Computed properties of TiCoPtCu (F-43m)

The starting structure is a calculated one from the Alexandria database (agm001290801).

The geometry is from r2SCAN (our DFT code, 500 eV cutoff) under symmetry constraints. Single-point runs followed with the hybrid HISS (our DFT code). Values from the hybrid HSE06 (our DFT code) and the machine-learned potential MACE-MPA-0 follow a separate relaxation.

Computing times, on virtual CPUs of a shared AMD EPYC server
Method | k-points | One run
r2SCAN (our DFT code) | 12×12×12 | 35 s on 1 CPU
r2SCAN (VASP) | 12×12×12 | not given
MS-PBEl (VASP) | 12×12×12 | not given
r2SCAN (our DFT code, second run) | 12×12×12 | 27 s on 1 CPU
HISS (our DFT code) | 10×10×10 | 70 s on 6 CPUs
HSE06 (our DFT code) | 10×10×10 | 41 s on 6 CPUs
RPA@PBEsol (VASP) | n/a | not given
MACE-MPA-0 | n/a | under 1 s on 1 CPU
PBEsol+DMFT (w2dynamics) | 18×18×18 | not given
One run is the wall time to compute the 4-atom cell from scratch, at fixed geometry with those k-points, plus any analysis of its bands, orbitals and charges, which differs between methods. The RPA's time for a cell covers about twenty starts of its program, on the primitive cell and several k-meshes, which count as one run. DMFT's k-points and times are for primitive cells, which can have fewer atoms, and one run covers its bands and all the iterations of its loop.

The properties listed below are for a state with no moment on Co. The Fermi velocity is from interpolated bands, which at times puts it 10 to 20% too low. HSE06 tends to make a metal's bands too wide and its moments too large, so a GGA is often nearer to measurement. HISS tends to make a metal's bands too wide and its moments too large, so a GGA is often nearer to measurement. HISS is a doubly range-separated hybrid on PBE, with exact exchange only at middle range. The density of states is a broadened average over interpolated bands, and can be 20% or more from the value at the Fermi level itself.

The crystal is cubic, F-43m (No. 216), with a = 5.932 Å. Its sites are Ti 4a (0, 0, 0); Co 4c (1/4, 1/4, 1/4); Cu 4b (0, 0, 1/2); Pt 4d (1/4, 1/4, 3/4).

Method | Formation energy (eV/atom) | Volume per atom (Å³) | Density of states at E_F (states/eV per atom) | Mean Fermi velocity (10⁵ m/s)
r2SCAN | −0.400 | 13.05 | 0.39 | 3.4
HSE06 | −0.344 | 13.03 | 0.17 | 4.5
MACE-MPA-0 | −0.413 | 13.44 | n/a | n/a
HISS | n/a | n/a | 0.13 | n/a

It has no band gap in r2SCAN, and the states at the Fermi level are mainly Co d and Ti d. It has none in HISS or HSE06 either. Dynamical mean-field theory (PBEsol+DMFT in w2dynamics; U = 7.3 eV and J = 0.88 eV on Co d; U = 3.7 eV and J = 0.57 eV on Ti d) describes the paramagnet at 600 K. Such results depend on U and J. The paramagnet is a Fermi liquid. It has a mass enhancement of 1.4 and no large unscreened d moment.

At 0 K, MACE-MPA-0 finds it unstable against strain. The RPA's numerical error is about 5 meV per atom in a crystal with a clear gap and 15 in one without (40 in a magnetic metal), or at times three times that, so it doesn't resolve smaller differences. Its formation energies count from magnetic elements whose own energies can be 0.1 to 0.2 eV per atom off. In RPA@PBEsol (VASP), at the r2SCAN geometry and so with some strain energy, this crystal's formation energy from the elements is −0.415 eV/atom.